Crystal record: HfNbCN (I41md)

This crystal was built from TiNbCN (I41md; itself made from TiNbN2 by substitution) by replacing Ti by Hf.

The DFT code relaxed the cell in PBEsol, with the DFT code's soft PAW datasets, plane waves to 420 eV, Gaussian smearing of 0.1 eV. A copy was also relaxed with the machine-learned potential PET-OMat-S.

Computing times, on virtual CPUs of a shared Intel Xeon (Granite Rapids) server
Method | k-points | One run
PBEsol | 12×12×12 | 2.9 min on 1 CPU
PET-OMat-S | n/a | under 1 s on 1 CPU
One run is the wall time to compute the 8-atom cell from scratch, at fixed geometry with those k-points, plus any analysis of its bands, orbitals and charges, which differs between methods.

The density of states is a broadened average over interpolated bands, and can be 20% or more from the value at the Fermi level itself. The formation energy's elemental references include diamond-cubic C.

data_HfNbCN
_symmetry_space_group_name_H-M 'I41md'
_symmetry_Int_Tables_number 109
_cell_length_a 4.479
_cell_length_b 4.479
_cell_length_c 9.007
_cell_angle_alpha 90
_cell_angle_beta 90
_cell_angle_gamma 90
loop_
_atom_site_label
_atom_site_fract_x
_atom_site_fract_y
_atom_site_fract_z
C1 0 0 0.7497
N1 0 0 0.2522
Hf1 0 0 0.5045
Nb1 0 0 0.9936

Formation energy (eV/atom): PBEsol gives −1.214, PET-OMat-S gives −1.122
Volume per atom (Å³): PBEsol gives 11.29, PET-OMat-S gives 11.68
Bulk modulus (GPa): PBEsol gives 288, PET-OMat-S gives 257
Density of states at E_F (states/eV per atom): PBEsol gives 0.30
Shear modulus (GPa): PBEsol gives 189, PET-OMat-S gives 155
Debye temperature from elasticity (K): PBEsol gives 612, PET-OMat-S gives 557
Highest phonon at Γ (cm⁻¹): PBEsol gives 638, PET-OMat-S gives 609

It has no band gap in PBEsol, and the states at the Fermi level are mainly Nb d and Hf d.

At 0 K, PBEsol finds no imaginary vibration at the zone centre.